Crystal record: Pr2Co3Ge5 (Ibam)

The starting structure is Materials Project mp-541894.

VASP relaxed the atoms and the lattice in PBE, with PBE PAW potentials (Co, Ge_d, Pr_3), a 520 eV cutoff, Gaussian smearing of 0.1 eV and 5×5×5 k-points along the computed cell's own vectors. The spins are collinear and spin–orbit coupling is left out, so no moment has an orbital part. An atom's moment is the part within a sphere round it, so the atoms' moments needn't add up to the cell's. In a test, such moments on V to Ni lay typically 0.2 to 0.4 μB from measured ordered moments. In a test, a search of spin orders like the one below ended with antiparallel spins for three in four known antiferromagnets, and with parallel ones for seven in eight ferromagnets.

Computing times, on virtual CPUs of a shared Intel Xeon server
Method | k-points | Work | Runs | Total CPU time
PBE (VASP) | 5×5×5 | 1 cell of 20 atoms, relaxed | 3 | 7.8 h
A total includes any relaxation, mostly from another method's geometry, and further runs for band edges, spin states, other properties or references, whose cells and meshes can differ.

The 4f electrons of Pr are frozen in the core, as in Pr³⁺, so no computed moment includes theirs. By Hund's rules the free ion has 3.2 μB, from spin and orbit together, and a crystal's field can lower that. The PBE formation energy is against the pure elements, each relaxed by the same method, and has no fitted corrections. In a test on known compounds, such values lay typically 0.05 eV per atom from measured enthalpies, and over 0.18 in one case of ten. It doesn't show whether the crystal is stable against other compounds.

The crystal is orthorhombic, Ibam (No. 72), with a = 9.839 Å, b = 11.890 Å, c = 5.931 Å. These and the sites are of the conventional cell, and the computed one has 20 atoms.

Element | Site | Position | Spin moment in PBE, without the 4f electrons of Pr (μB)
Co | 8j | 0.3923, 0.1364, 0 | 0.04
Co | 4a | 0, 0, 1/4 | 0.66
Ge | 8g | 0, 0.2337, 1/4 | 0.00
Ge | 8j | 0.1574, 0.0978, 0 | −0.01
Ge | 4b | 0, 1/2, 1/4 | 0.00
Pr | 8j | 0.2372, 0.3661, 0 | 0.00

Net spin moment of the 20-atom cell, without the 4f electrons of Pr: PBE gives 1.42 μB
Formation energy: PBE gives −0.571 eV/atom
Volume: PBE gives 17.35 Å³ per atom

In PBE the state given has parallel spins, and no gap or one of under 0.1 eV. Its spins started with sizes of 2.5 μB on Co. The crystal was first relaxed from a start with parallel spins, and one other pattern of signs was then tried at that geometry. The first state is the one given. The other had no atom with a moment of 0.1 μB or more, with a net moment of 0.00 μB for this cell, and lay 15 meV per atom of Co above it. An order that wasn't tried may lie lower. The relaxation kept the symmetry of the atoms and their starting spins. Any distortions of under 0.02 Å were then averaged out.

The measured lattice constant c is 5.8592 Å at 295 K (Kyrk et al., 2022), while PBE gives 5.931 Å. The measured lattice constant a is 9.8199 Å at 295 K (Kyrk et al., 2022), while PBE gives 9.839 Å. The measured lattice constant b is 11.9189 Å at 295 K (Kyrk et al., 2022), while PBE gives 11.890 Å. The measured saturation moment per atom along c is 0.366 μB at 2 K (quoted by Kyrk et al., 2024; it includes the orbital moment).